Relaxed structures: Sn4Pt4S4SbSe11

A second Sb atom was put on Se sites at different distances from the first, in Sb-doped SnPtSSe3. All runs used one cell of 24 atoms, in which the atoms and the lattice relaxed.

Sn4Pt4S4SbSe11 (P3m1), relaxed in PBE+D3(BJ):
{"group": "P3m1", "cell": {"a": 7.635, "c": 10.342}, "sites": [["Pt", "1b", "1/3", "2/3", 0.9928], ["Pt", "3d", 0.3404, 0.1702, 0.9948], ["S", "1c", "2/3", "1/3", 0.6478], ["S", "3d", 0.1616, 0.3231, 0.6535], ["Sb", "1a", 0, 0, 0.8581], ["Se", "1a", 0, 0, 0.3542], ["Se", "1c", "2/3", "1/3", 0.1371], ["Se", "3d", 0.004, 0.502, 0.3558], ["Se", "3d", 0.1652, 0.3303, 0.1114], ["Se", "3d", 0.5017, 0.0033, 0.8751], ["Sn", "1b", "1/3", "2/3", 0.5149], ["Sn", "3d", 0.3339, 0.167, 0.5079]]}

Sn2Pt2S2SbSe5 (Cm), close pair, relaxed in PBE+D3(BJ):
{"group": "Cm", "cell": {"a": 13.405, "b": 7.67, "c": 10.179, "beta": 90.22}, "sites": [["Pt", "2a", 0.1636, 0.5, 0.9971], ["Pt", "2a", 0.1694, 0, 0.9934], ["Pt", "4b", 0.4168, 0.2376, 0.9957], ["S", "2a", 0.0002, 0.5, 0.6482], ["S", "2a", 0.4951, 0.5, 0.6531], ["S", "4b", 0.2531, 0.2573, 0.6535], ["Sb", "2a", 0.3336, 0.5, 0.8629], ["Sb", "2a", 0.4998, 0.5, 0.128], ["Se", "2a", 0.0004, 0.5, 0.1368], ["Se", "2a", 0.331, 0, 0.3541], ["Se", "2a", 0.3333, 0, 0.8573], ["Se", "2a", 0.3341, 0.5, 0.3493], ["Se", "4b", 0.081, 0.2506, 0.8795], ["Se", "4b", 0.0831, 0.2455, 0.351], ["Se", "4b", 0.2522, 0.2497, 0.1112], ["Sn", "2a", 0.1663, 0.5, 0.5092], ["Sn", "2a", 0.167, 0, 0.514], ["Sn", "4b", 0.4168, 0.2494, 0.5073]]}

Sn2Pt2S2SbSe5 (P3m1), middle pair, relaxed in PBE+D3(BJ):
{"group": "P3m1", "cell": {"a": 7.692, "c": 10.213}, "sites": [["Pt", "1b", "1/3", "2/3", 0.9958], ["Pt", "3d", 0.3404, 0.1702, 0.9961], ["S", "1c", "2/3", "1/3", 0.6453], ["S", "3d", 0.1636, 0.3272, 0.6584], ["Sb", "1a", 0, 0, 0.3274], ["Sb", "1a", 0, 0, 0.857], ["Se", "1c", "2/3", "1/3", 0.1377], ["Se", "3d", 0.007, 0.5035, 0.3551], ["Se", "3d", 0.1635, 0.3269, 0.1132], ["Se", "3d", 0.5017, 0.0034, 0.877], ["Sn", "1b", "1/3", "2/3", 0.5158], ["Sn", "3d", 0.3324, 0.1662, 0.5071]]}

Sn2Pt2S2SbSe5 (Cm), far pair, relaxed in PBE+D3(BJ):
{"group": "Cm", "cell": {"a": 13.241, "b": 7.681, "c": 10.345, "beta": 90.23}, "sites": [["Pt", "2a", 0.1622, 0.5, 0.0056], ["Pt", "2a", 0.1638, 0, 0.0079], ["Pt", "4b", 0.4155, 0.245, 0.0048], ["S", "2a", 0.0057, 0.5, 0.3509], ["S", "2a", 0.4905, 0.5, 0.3487], ["S", "4b", 0.2567, 0.2632, 0.3415], ["Sb", "2a", 0.3299, 0, 0.6775], ["Sb", "2a", 0.3336, 0.5, 0.1456], ["Se", "2a", 0.3337, 0, 0.1253], ["Se", "2a", 0.3351, 0.5, 0.6474], ["Se", "2a", 0.4865, 0, 0.8479], ["Se", "2a", 0.4958, 0.5, 0.8883], ["Se", "4b", 0.0801, 0.2539, 0.1233], ["Se", "4b", 0.0947, 0.2407, 0.6412], ["Se", "4b", 0.2472, 0.2525, 0.8903], ["Sn", "2a", 0.1653, 0, 0.4661], ["Sn", "2a", 0.1703, 0.5, 0.4914], ["Sn", "4b", 0.4195, 0.2453, 0.4976]]}
